Relaxed structures: BaSrPtO3

Films of BaSrPtO3 with (100) faces were cut to different thicknesses. Each has the bulk's composition, and bare surfaces. Indices refer to the conventional cell of the ordered crystal (C2/m). The in-plane lattice was held at the bulk's, and all atoms relaxed.

The (100) surface of BaSrPtO3 (C2/m), 6.5 Å film, relaxed in HSE06:
12
Lattice="4.0034 0 0 0 7.5277 0 0 0 17.1286" pbc="T T F"
O 0 0.055 6.507
O 0 3.707 6.507
Ba 2.002 5.645 6.599
Sr 2.002 1.881 6.697
O 2.002 0.225 8.564
O 2.002 3.538 8.564
Pt 0 3.768 8.564
Pt 0 7.522 8.564
Sr 2.002 1.881 10.431
Ba 2.002 5.645 10.53
O 0 0.055 10.621
O 0 3.707 10.621

The (100) surface of BaSrPtO3 (C2/m), 6.5 Å film, relaxed in PBEsol:
12
Lattice="3.9666 0 0 0 7.5019 0 0 0 17.1286" pbc="T T F"
O 0 0.047 6.505
O 0 3.702 6.505
Ba 1.983 5.626 6.616
Sr 1.983 1.875 6.694
O 1.983 0.279 8.564
O 1.983 3.471 8.564
Pt 0 3.787 8.564
Pt 0 7.464 8.564
Sr 1.983 1.875 10.434
Ba 1.983 5.626 10.513
O 0 0.047 10.623
O 0 3.702 10.623

The (100) surface of BaSrPtO3 (C2/m), 6.5 Å film, relaxed in r2SCAN:
12
Lattice="4.0056 0 0 0 7.5545 0 0 0 17.1286" pbc="T T F"
O 0 0.058 6.494
O 0 3.718 6.494
Ba 2.003 5.665 6.598
Sr 2.003 1.888 6.684
O 2.003 0.263 8.564
O 2.003 3.513 8.564
Pt 0 3.792 8.564
Pt 0 7.538 8.564
Sr 2.003 1.888 10.444
Ba 2.003 5.665 10.531
O 0 0.058 10.635
O 0 3.718 10.635

The (100) surface of BaSrPtO3 (C2/m), 12.9 Å film, relaxed in HSE06:
24
Lattice="4.0034 0 0 0 7.5277 0 0 0 23.5936" pbc="T T F"
O 0 0.054 6.507
O 0 3.703 6.49
Ba 2.002 5.639 6.595
Sr 2.002 1.879 6.668
Pt 0 0.02 8.55
O 2.002 0.225 8.496
O 2.002 3.523 8.501
Pt 0 3.738 8.535
Ba 2.002 5.661 10.432
Sr 2.002 1.862 10.461
O 0 0.073 10.622
O 0 3.684 10.596
O 2.002 1.807 12.971
O 2.002 5.723 12.997
Sr 0 0.018 13.133
Ba 0 3.747 13.162
Pt 2.002 1.86 15.044
O 0 1.655 15.098
Pt 2.002 5.669 15.058
O 0 5.885 15.093
Sr 0 0.001 16.925
Ba 0 3.768 16.999
O 2.002 1.826 17.086
O 2.002 5.704 17.104

The (100) surface of BaSrPtO3 (C2/m), 12.9 Å film, relaxed in PBEsol:
24
Lattice="3.9666 0 0 0 7.5019 0 0 0 23.5936" pbc="T T F"
O 0 0.047 6.524
O 0 3.702 6.506
Ba 1.983 5.626 6.632
Sr 1.983 1.877 6.677
O 1.983 0.287 8.509
O 1.983 3.454 8.521
Pt 0 3.76 8.553
Pt 0 7.492 8.569
Ba 1.983 5.639 10.438
Sr 1.983 1.859 10.474
O 0 0.065 10.641
O 0 3.685 10.614
O 1.983 1.808 12.953
O 1.983 5.69 12.979
Sr 0 0.015 13.119
Ba 0 3.736 13.155
Pt 1.983 1.884 15.025
Pt 1.983 5.615 15.04
O 0 1.586 15.085
O 0 5.921 15.073
Sr 0 7.498 16.916
Ba 0 3.75 16.962
O 1.983 1.826 17.07
O 1.983 5.673 17.087

The (100) surface of BaSrPtO3 (C2/m), 12.9 Å film, relaxed in r2SCAN:
24
Lattice="4.0056 0 0 0 7.5545 0 0 0 23.5936" pbc="T T F"
O 0 0.057 6.482
O 0 3.716 6.464
Sr 2.003 1.887 6.641
Ba 2.003 5.662 6.583
Pt 0 0.01 8.539
O 2.003 0.269 8.486
O 2.003 3.495 8.495
Pt 0 3.764 8.524
Ba 2.003 5.68 10.424
Sr 2.003 1.869 10.459
O 0 0.074 10.625
O 0 3.698 10.598
O 2.003 1.812 12.968
O 2.003 5.743 12.996
Sr 0 0.017 13.134
Ba 0 3.761 13.17
O 0 1.618 15.108
Pt 2.003 1.877 15.054
Pt 2.003 5.677 15.07
O 0 5.946 15.099
Ba 0 3.779 17.01
Sr 0 7.554 16.952
O 2.003 1.83 17.112
O 2.003 5.725 17.129

The (100) surface of BaSrPtO3 (C2/m), 19.4 Å film, relaxed in HSE06:
36
Lattice="4.0034 0 0 0 7.5277 0 0 0 30.0586" pbc="T T F"
O 0 0.052 6.485
O 0 3.702 6.475
Ba 2.002 5.638 6.576
Sr 2.002 1.878 6.652
Pt 0 0.016 8.528
O 2.002 0.224 8.481
O 2.002 3.522 8.486
Pt 0 3.739 8.52
Sr 2.002 1.86 10.444
Ba 2.002 5.659 10.419
O 0 0.069 10.598
O 0 3.684 10.581
O 2.002 1.804 12.957
O 2.002 5.723 12.994
Sr 0 0.016 13.111
Ba 0 3.743 13.152
O 0 1.631 15.039
Pt 2.002 1.835 15.017
Pt 2.002 5.69 15.042
O 0 5.894 15.02
Ba 0 3.782 16.907
Sr 0 7.509 16.948
O 2.002 1.802 17.064
O 2.002 5.721 17.102
O 0 3.841 19.477
O 0 7.456 19.46
Ba 2.002 1.866 19.64
Sr 2.002 5.664 19.614
Pt 0 3.786 21.539
Pt 0 7.509 21.531
O 2.002 4.003 21.572
O 2.002 7.301 21.577
Sr 2.002 5.647 23.406
Ba 2.002 1.887 23.483
O 0 3.822 23.584
O 0 7.472 23.573

The (100) surface of BaSrPtO3 (C2/m), 19.4 Å film, relaxed in PBEsol:
36
Lattice="3.9666 0 0 0 7.5019 0 0 0 30.0586" pbc="T T F"
O 0 0.046 6.519
O 0 3.701 6.51
Ba 1.983 5.625 6.633
Sr 1.983 1.876 6.68
O 1.983 0.287 8.514
O 1.983 3.456 8.524
Pt 0 3.762 8.557
Pt 0 7.489 8.565
Ba 1.983 5.639 10.445
Sr 1.983 1.861 10.476
O 0 0.064 10.634
O 0 3.687 10.619
O 1.983 1.808 12.957
O 1.983 5.69 12.993
Sr 0 0.016 13.112
Ba 0 3.736 13.165
O 0 1.567 15.044
Pt 1.983 1.864 15.016
Pt 1.983 5.635 15.042
O 0 5.932 15.014
Ba 0 3.763 16.893
Sr 0 7.483 16.947
O 1.983 1.809 17.065
O 1.983 5.691 17.102
O 0 3.812 19.44
O 0 7.435 19.425
Ba 1.983 1.86 19.614
Sr 1.983 5.638 19.583
Pt 0 0.01 21.494
Pt 0 3.737 21.501
O 1.983 4.043 21.535
O 1.983 7.212 21.545
Ba 1.983 1.874 23.426
Sr 1.983 5.623 23.378
O 0 3.798 23.548
O 0 7.453 23.54

The (100) surface of BaSrPtO3 (C2/m), 19.4 Å film, relaxed in r2SCAN:
36
Lattice="4.0056 0 0 0 7.5545 0 0 0 30.0586" pbc="T T F"
O 0 0.057 6.449
O 0 3.715 6.438
Sr 2.003 1.887 6.614
Ba 2.003 5.662 6.555
Pt 0 0.008 8.506
O 2.003 0.268 8.46
O 2.003 3.496 8.469
Pt 0 3.765 8.498
Sr 2.003 1.87 10.432
Ba 2.003 5.679 10.4
O 0 0.073 10.589
O 0 3.699 10.572
O 2.003 1.81 12.942
O 2.003 5.743 12.98
Sr 0 0.016 13.101
Ba 0 3.759 13.15
O 0 1.598 15.041
Pt 2.003 1.855 15.016
Pt 2.003 5.696 15.042
O 0 5.953 15.018
Ba 0 3.792 16.908
Sr 0 7.535 16.958
O 2.003 1.809 17.078
O 2.003 5.741 17.117
O 0 3.853 19.487
O 0 7.479 19.469
Sr 2.003 5.682 19.627
Ba 2.003 1.873 19.658
Pt 0 3.787 21.561
O 2.003 4.055 21.59
O 2.003 7.283 21.598
Pt 0 7.544 21.552
Sr 2.003 5.664 23.444
Ba 2.003 1.89 23.504
O 0 3.836 23.62
O 0 7.495 23.61
